Relaxed structures: Ti6PdSb

In Ti6PdSb, every Ti atom was replaced by V, Zr or Ta. Each began in the structure of Ti6PdSb, and the atoms and the lattice relaxed within its symmetry.

Ti6PdSb (Pm-3), relaxed in rSCAN (GPAW):
{"group": "Pm-3", "cell": {"a": 5.115}, "sites": [["Pd", "1a", 0, 0, 0], ["Sb", "1b", 0.5, 0.5, 0.5], ["Ti", "6f", 0, 0.5, 0.2414]]}

V6PdSb (Pm-3), spin-polarized, relaxed in rSCAN (GPAW):
{"group": "Pm-3", "cell": {"a": 4.862}, "sites": [["Pd", "1a", 0, 0, 0], ["Sb", "1b", 0.5, 0.5, 0.5], ["V", "6f", 0, 0.5, 0.244]]}

Zr6PdSb (Pm-3), relaxed in PBEsol (our DFT code):
{"group": "Pm-3", "cell": {"a": 5.472}, "sites": [["Pd", "1a", 0, 0, 0], ["Sb", "1b", 0.5, 0.5, 0.5], ["Zr", "6f", 0, 0.5, 0.243]]}

Zr6PdSb (Pm-3), relaxed in rSCAN (GPAW):
{"group": "Pm-3", "cell": {"a": 5.528}, "sites": [["Pd", "1a", 0, 0, 0], ["Sb", "1b", 0.5, 0.5, 0.5], ["Zr", "6f", 0, 0.5, 0.2426]]}

Ta6PdSb (Pm-3), relaxed in PBEsol (our DFT code):
{"group": "Pm-3", "cell": {"a": 5.195}, "sites": [["Pd", "1a", 0, 0, 0], ["Sb", "1b", 0.5, 0.5, 0.5], ["Ta", "6f", 0, 0.5, 0.2479]]}

Ta6PdSb (Pm-3), relaxed in rSCAN (GPAW):
{"group": "Pm-3", "cell": {"a": 5.228}, "sites": [["Pd", "1a", 0, 0, 0], ["Sb", "1b", 0.5, 0.5, 0.5], ["Ta", "6f", 0, 0.5, 0.2482]]}

Zr6PdSb (Pm-3), held on the lattice of Ti6PdSb, relaxed in r2SCAN (our DFT code):
{"group": "Pm-3", "cell": {"a": 5.12}, "sites": [["Pd", "1a", 0, 0, 0], ["Sb", "1b", 0.5, 0.5, 0.5], ["Zr", "6f", 0, 0.5, 0.2413]]}

Zr6PdSb (Pm-3), held on the lattice of Ti6PdSb, relaxed in PBEsol (our DFT code):
{"group": "Pm-3", "cell": {"a": 5.071}, "sites": [["Pd", "1a", 0, 0, 0], ["Sb", "1b", 0.5, 0.5, 0.5], ["Zr", "6f", 0, 0.5, 0.2421]]}

Zr6PdSb (Pm-3), held on the lattice of Ti6PdSb, relaxed in rSCAN (GPAW):
{"group": "Pm-3", "cell": {"a": 5.115}, "sites": [["Pd", "1a", 0, 0, 0], ["Sb", "1b", 0.5, 0.5, 0.5], ["Zr", "6f", 0, 0.5, 0.2413]]}
